Relaxed structures: CuMg

Shear strain was applied to CuMg between [001] and [110]. The strain is the decrease of the right angle between them, in hundredths of a radian. Only the atoms relaxed in the strained cells.

CuMg (Pm-3m), relaxed in r2SCAN (VASP):
{"group": "Pm-3m", "cell": {"a": 3.115}, "sites": [["Cu", "1a", 0, 0, 0], ["Mg", "1b", 0.5, 0.5, 0.5]]}

CuMg (Pm-3m), relaxed in r2SCAN+D3(BJ) (GPAW):
{"group": "Pm-3m", "cell": {"a": 3.094}, "sites": [["Cu", "1a", 0, 0, 0], ["Mg", "1b", 0.5, 0.5, 0.5]]}

CuMg (Pm-3m), +0.75% shear strain between [001] and [110], relaxed in r2SCAN (VASP):
{"group": "C2/m", "cell": {"a": 4.406, "b": 4.406, "c": 3.115, "beta": 90.43}, "sites": [["Cu", "2a", 0, 0, 0], ["Mg", "2d", 0, 0.5, 0.5]]}

CuMg (Pm-3m), +0.75% shear strain between [001] and [110], relaxed in PBEsol (GPAW):
{"group": "C2/m", "cell": {"a": 4.401, "b": 4.401, "c": 3.112, "beta": 90.43}, "sites": [["Cu", "2a", 0, 0, 0], ["Mg", "2d", 0, 0.5, 0.5]]}

CuMg (Pm-3m), +0.75% shear strain between [001] and [110], relaxed in r2SCAN+D3(BJ) (GPAW):
{"group": "C2/m", "cell": {"a": 4.376, "b": 4.376, "c": 3.094, "beta": 90.43}, "sites": [["Cu", "2a", 0, 0, 0], ["Mg", "2d", 0, 0.5, 0.5]]}

CuMg (Pm-3m), +1.5% shear strain between [001] and [110], relaxed in r2SCAN (VASP):
{"group": "C2/m", "cell": {"a": 4.406, "b": 4.406, "c": 3.115, "beta": 90.86}, "sites": [["Cu", "2a", 0, 0, 0], ["Mg", "2d", 0, 0.5, 0.5]]}

CuMg (Pm-3m), +1.5% shear strain between [001] and [110], relaxed in PBEsol (GPAW):
{"group": "C2/m", "cell": {"a": 4.401, "b": 4.401, "c": 3.112, "beta": 90.86}, "sites": [["Cu", "2a", 0, 0, 0], ["Mg", "2d", 0, 0.5, 0.5]]}

CuMg (Pm-3m), +1.5% shear strain between [001] and [110], relaxed in r2SCAN+D3(BJ) (GPAW):
{"group": "C2/m", "cell": {"a": 4.376, "b": 4.376, "c": 3.094, "beta": 90.86}, "sites": [["Cu", "2a", 0, 0, 0], ["Mg", "2d", 0, 0.5, 0.5]]}

CuMg (Pm-3m), +2.25% shear strain between [001] and [110], relaxed in r2SCAN (VASP):
{"group": "C2/m", "cell": {"a": 4.406, "b": 4.406, "c": 3.116, "beta": 91.29}, "sites": [["Cu", "2a", 0, 0, 0], ["Mg", "2d", 0, 0.5, 0.5]]}

CuMg (Pm-3m), +2.25% shear strain between [001] and [110], relaxed in PBEsol (GPAW):
{"group": "C2/m", "cell": {"a": 4.401, "b": 4.401, "c": 3.112, "beta": 91.29}, "sites": [["Cu", "2a", 0, 0, 0], ["Mg", "2d", 0, 0.5, 0.5]]}

CuMg (Pm-3m), +2.25% shear strain between [001] and [110], relaxed in AM05 (VASP):
{"group": "C2/m", "cell": {"a": 4.41, "b": 4.41, "c": 3.118, "beta": 91.29}, "sites": [["Cu", "2a", 0, 0, 0], ["Mg", "2d", 0, 0.5, 0.5]]}

CuMg (Pm-3m), +2.25% shear strain between [001] and [110], relaxed in r2SCAN+D3(BJ) (GPAW):
{"group": "C2/m", "cell": {"a": 4.376, "b": 4.376, "c": 3.094, "beta": 91.29}, "sites": [["Cu", "2a", 0, 0, 0], ["Mg", "2d", 0, 0.5, 0.5]]}
